Relaxed structures: MoSSe

Biaxial strain was applied to a sheet of MoSSe in its plane. Positive strain is tensile. Only the atoms relaxed in the strained cells.

A sheet of MoSSe, relaxed in PBEsol (VASP):
6
Lattice="5.5366 0 0 0 3.203 0 0 0 16.4456" pbc="T T F"
Se 0.922 1.601 6.507
S 3.691 0 6.709
Mo 0 0 8.221
Mo 2.768 1.601 8.222
S 0.923 1.601 9.734
Se 3.691 0 9.936

A sheet of MoSSe, relaxed in revPBE (GPAW):
6
Lattice="5.6502 0 0 0 3.2686 0 0 0 16.4456" pbc="T T F"
Se 0.942 1.634 6.499
S 3.766 0 6.706
Mo 0 0 8.219
Mo 2.825 1.634 8.224
S 0.941 1.634 9.737
Se 3.767 0 9.944

A sheet of MoSSe, relaxed in r2SCAN (GPAW):
6
Lattice="5.6178 0 0 0 3.2495 0 0 0 16.4456" pbc="T T F"
Se 0.936 1.625 6.516
S 3.745 0 6.718
Mo 0 0 8.219
Mo 2.809 1.625 8.225
S 0.936 1.625 9.725
Se 3.745 0 9.927

A sheet of MoSSe, relaxed in LDA (CP2K):
6
Lattice="5.5175 0 0 0 3.1921 0 0 0 16.4456" pbc="T T F"
Se 0.92 1.596 6.509
S 3.678 0 6.712
Mo 0 0 8.22
Mo 2.759 1.596 8.223
S 0.919 1.596 9.731
Se 3.678 0 9.934

A sheet of MoSSe, +1.2% biaxial strain in its plane, relaxed in PBEsol (VASP):
6
Lattice="5.603 0 0 0 3.2416 0 0 0 16.4456" pbc="T T F"
Se 0.933 1.621 6.52
S 3.736 0 6.723
Mo 0 0 8.22
Mo 2.802 1.621 8.223
S 0.934 1.621 9.72
Se 3.735 0 9.923

A sheet of MoSSe, +2.4% biaxial strain in its plane, relaxed in PBEsol (VASP):
6
Lattice="5.6695 0 0 0 3.28 0 0 0 16.4456" pbc="T T F"
Se 0.944 1.64 6.533
S 3.78 0 6.736
Mo 0 0 8.22
Mo 2.835 1.64 8.223
S 0.945 1.64 9.707
Se 3.779 0 9.91

A sheet of MoSSe, +4.8% biaxial strain in its plane, relaxed in PBEsol (VASP):
6
Lattice="5.8024 0 0 0 3.3569 0 0 0 16.4456" pbc="T T F"
Se 0.966 1.678 6.557
S 3.869 0 6.761
Mo 0 0 8.22
Mo 2.901 1.678 8.223
S 0.968 1.678 9.682
Se 3.867 0 9.886

A sheet of MoSSe, +4.8% biaxial strain in its plane, relaxed in revPBE (GPAW):
6
Lattice="5.9214 0 0 0 3.4254 0 0 0 16.4456" pbc="T T F"
Se 0.986 1.713 6.546
S 3.948 0 6.755
Mo 0 0 8.218
Mo 2.961 1.713 8.225
S 0.988 1.713 9.688
Se 3.947 0 9.897

A sheet of MoSSe, +4.8% biaxial strain in its plane, relaxed in r2SCAN (GPAW):
6
Lattice="5.8875 0 0 0 3.4055 0 0 0 16.4456" pbc="T T F"
Se 0.98 1.703 6.562
S 3.926 0 6.765
Mo 0 0 8.218
Mo 2.944 1.703 8.225
S 0.983 1.703 9.678
Se 3.923 0 9.881

A sheet of MoSSe, +4.8% biaxial strain in its plane, relaxed in LDA (CP2K):
6
Lattice="5.7822 0 0 0 3.3454 0 0 0 16.4456" pbc="T T F"
Se 0.963 1.673 6.559
S 3.855 0 6.765
Mo 0 0 8.22
Mo 2.891 1.673 8.223
S 0.964 1.673 9.678
Se 3.854 0 9.884
